Relaxed structures: Nb2W2Se5Te3

One point defect at a time was put into Nb2W2Se5Te3: Nb vacancy (next to 6 Se); Te vacancy (site 3 of 3); Nb-on-W antisite (site 2 of 2). The perfect cell has 36 atoms. Its lattice was held, and the atoms relaxed.

A neutral Nb vacancy (next to 6 Se) in Nb2W2Se5Te3 (P3m1), 36-atom cell, relaxed in rev-vdW-DF2 (VASP):
{"group": "P31m", "cell": {"a": 5.996, "c": 26.582}, "sites": [["Nb", "2b", "1/3", "2/3", 0.1248], ["Nb", "3c", 0, 0.6652, 0.8886], ["Se", "1a", 0, 0, 0.437], ["Se", "1a", 0, 0, 0.9496], ["Se", "2b", "1/3", "2/3", 0.4371], ["Se", "2b", "1/3", "2/3", 0.9504], ["Se", "3c", 0, 0.6636, 0.0627], ["Se", "3c", 0, 0.6663, 0.1861], ["Se", "3c", 0, 0.6666, 0.5537], ["Te", "1a", 0, 0, 0.3065], ["Te", "1a", 0, 0, 0.8152], ["Te", "2b", "1/3", "2/3", 0.3061], ["Te", "2b", "1/3", "2/3", 0.8147], ["Te", "3c", 0, 0.6667, 0.6846], ["W", "1a", 0, 0, 0.6143], ["W", "2b", "1/3", "2/3", 0.6143], ["W", "3c", 0, 0.6662, 0.3767]]}

A neutral Te vacancy (site 3 of 3) in Nb2W2Se5Te3 (P3m1), 36-atom cell, relaxed in rev-vdW-DF2 (VASP):
{"group": "P31m", "cell": {"a": 5.996, "c": 26.582}, "sites": [["Nb", "1a", 0, 0, 0.1258], ["Nb", "2b", "1/3", "2/3", 0.1256], ["Nb", "3c", 0, 0.6667, 0.8868], ["Se", "1a", 0, 0, 0.4405], ["Se", "1a", 0, 0, 0.9484], ["Se", "2b", "1/3", "2/3", 0.4362], ["Se", "2b", "1/3", "2/3", 0.9484], ["Se", "3c", 0, 0.6665, 0.1888], ["Se", "3c", 0, 0.6666, 0.5537], ["Se", "3c", 0, 0.6669, 0.0627], ["Te", "1a", 0, 0, 0.8132], ["Te", "2b", "1/3", "2/3", 0.3077], ["Te", "2b", "1/3", "2/3", 0.8132], ["Te", "3c", 0, 0.6666, 0.6846], ["W", "1a", 0, 0, 0.6142], ["W", "2b", "1/3", "2/3", 0.6142], ["W", "3c", 0, 0.6853, 0.3773]]}

A neutral Nb-on-W antisite (site 2 of 2) in Nb2W2Se5Te3 (P3m1), 36-atom cell, relaxed in rev-vdW-DF2 (VASP):
{"group": "P31m", "cell": {"a": 5.996, "c": 26.582}, "sites": [["Nb", "1a", 0, 0, 0.3789], ["Nb", "1a", 0, 0, 0.8865], ["Nb", "2b", "1/3", "2/3", 0.8865], ["Nb", "3c", 0, 0.3333, 0.1249], ["Se", "1a", 0, 0, 0.0618], ["Se", "1a", 0, 0, 0.188], ["Se", "1a", 0, 0, 0.5539], ["Se", "2b", "1/3", "2/3", 0.0617], ["Se", "2b", "1/3", "2/3", 0.1879], ["Se", "2b", "1/3", "2/3", 0.5539], ["Se", "3c", 0, 0.3333, 0.9481], ["Se", "3c", 0, 0.3407, 0.4392], ["Te", "1a", 0, 0, 0.6847], ["Te", "2b", "1/3", "2/3", 0.6847], ["Te", "3c", 0, 0.3333, 0.8129], ["Te", "3c", 0, 0.3373, 0.3073], ["W", "2b", "1/3", "2/3", 0.3783], ["W", "3c", 0, 0.3333, 0.6144]]}
